Relaxed structures: SrHfIr2Al

One point defect at a time was put into SrHfIr2Al: Sr vacancy; Hf vacancy; Ir vacancy. The perfect cell has 25 atoms. Its lattice was held, and the atoms relaxed.

SrHfIr2Al (I-4m2), relaxed in PBEsol:
{"group": "I-4m2", "cell": {"a": 4.242, "c": 11.309}, "sites": [["Al", "2d", 0, 0.5, 0.75], ["Hf", "2c", 0, 0.5, 0.25], ["Ir", "4e", 0, 0, 0.3849], ["Sr", "2a", 0, 0, 0]]}

A neutral Sr vacancy in SrHfIr2Al (I-4m2), 25-atom cell, relaxed in r2SCAN:
{"group": "I-4", "cell": {"a": 9.545, "c": 11.39}, "sites": [["Al", "2d", 0, 0.5, 0.75], ["Al", "8g", 0.1019, 0.7961, 0.2506], ["Hf", "2c", 0, 0.5, 0.25], ["Hf", "8g", 0.0955, 0.8058, 0.7565], ["Ir", "4e", 0, 0, 0.3847], ["Ir", "8g", 0.0971, 0.3012, 0.1128], ["Ir", "8g", 0.1076, 0.3023, 0.882], ["Sr", "8g", 0.0988, 0.3, 0.5005]]}

A neutral Sr vacancy in SrHfIr2Al (I-4m2), 25-atom cell, relaxed in PBEsol:
{"group": "I-4", "cell": {"a": 9.486, "c": 11.309}, "sites": [["Al", "2d", 0, 0.5, 0.75], ["Al", "8g", 0.1016, 0.7964, 0.2504], ["Hf", "2c", 0, 0.5, 0.25], ["Hf", "8g", 0.0958, 0.8054, 0.7564], ["Ir", "4e", 0, 0, 0.385], ["Ir", "8g", 0.0975, 0.3014, 0.1124], ["Ir", "8g", 0.1074, 0.3025, 0.8827], ["Sr", "8g", 0.0989, 0.2999, 0.5005]]}

A neutral Hf vacancy in SrHfIr2Al (I-4m2), 25-atom cell, relaxed in r2SCAN:
{"group": "I-4", "cell": {"a": 9.545, "c": 11.39}, "sites": [["Al", "2d", 0, 0.5, 0.75], ["Al", "8g", 0.0975, 0.7964, 0.2501], ["Hf", "8g", 0.0968, 0.7971, 0.7544], ["Ir", "4e", 0, 0, 0.3838], ["Ir", "8g", 0.1037, 0.2962, 0.1206], ["Ir", "8g", 0.1049, 0.3003, 0.8886], ["Sr", "2a", 0, 0, 0], ["Sr", "8g", 0.0983, 0.3065, 0.4899]]}

A neutral Hf vacancy in SrHfIr2Al (I-4m2), 25-atom cell, relaxed in PBEsol:
{"group": "I-4", "cell": {"a": 9.486, "c": 11.309}, "sites": [["Al", "2d", 0, 0.5, 0.75], ["Al", "8g", 0.0978, 0.7963, 0.2497], ["Hf", "8g", 0.0972, 0.7974, 0.7545], ["Ir", "4e", 0, 0, 0.3841], ["Ir", "8g", 0.1026, 0.298, 0.12], ["Ir", "8g", 0.1047, 0.3003, 0.8894], ["Sr", "2a", 0, 0, 0], ["Sr", "8g", 0.0985, 0.3057, 0.4905]]}

A neutral Ir vacancy in SrHfIr2Al (I-4m2), 25-atom cell, relaxed in r2SCAN:
24
Lattice="2.1343 -6.403 5.695 -2.1343 6.403 5.695 -6.403 -2.1343 -5.695" pbc="T T T"
Hf -4.231 -2.131 -2.871
Al -6.403 0 -2.822
Ir -6.324 -2.14 -1.309
Sr -4.226 -4.267 0.012
Sr -4.226 -0.039 -0.017
Sr -0.043 -0.002 0.012
Ir -2.141 -6.404 1.334
Ir -2.128 2.135 1.334
Ir -6.393 2.152 1.317
Ir -2.134 -2.134 1.419
Al -4.26 1.994 2.717
Hf -2.152 -4.251 2.893
Al -4.308 -2.144 2.859
Al 0.04 -2.125 2.859
Hf -6.403 0 2.85
Hf -2.116 -0.017 2.893
Ir -4.348 -4.263 4.386
Ir 0.011 -4.245 4.384
Ir -4.28 -0.024 4.384
Sr -2.134 -2.134 5.706
Sr -2.177 2.173 5.678
Ir -0.01 -0.018 7.012
Al -2.143 0.14 8.412
Hf -0.037 -2.137 8.519

A neutral Ir vacancy in SrHfIr2Al (I-4m2), 25-atom cell, relaxed in PBEsol:
24
Lattice="2.1212 -6.3635 5.6547 -2.1212 6.3635 5.6547 -6.3635 -2.1212 -5.6547" pbc="T T T"
Hf -4.193 -2.118 -2.839
Al -6.364 0 -2.801
Ir -6.289 -2.132 -1.297
Sr -4.207 -4.243 0.017
Sr -4.208 -0.03 -0.014
Sr -0.035 0.001 0.017
Ir -2.129 -6.366 1.32
Ir -6.351 2.141 1.302
Ir -2.113 2.124 1.32
Ir -2.121 -2.121 1.368
Al -4.232 1.99 2.715
Al -4.279 -2.13 2.829
Al 0.037 -2.113 2.829
Hf -6.364 0 2.832
Hf -2.14 -4.218 2.864
Hf -2.103 -0.024 2.864
Ir -4.317 -4.232 4.357
Ir 0.008 -4.214 4.359
Ir -4.25 -0.028 4.359
Sr -2.155 2.151 5.64
Sr -2.121 -2.121 5.666
Ir -0.012 -0.02 6.957
Al -2.131 0.131 8.37
Hf -0.05 -2.124 8.47
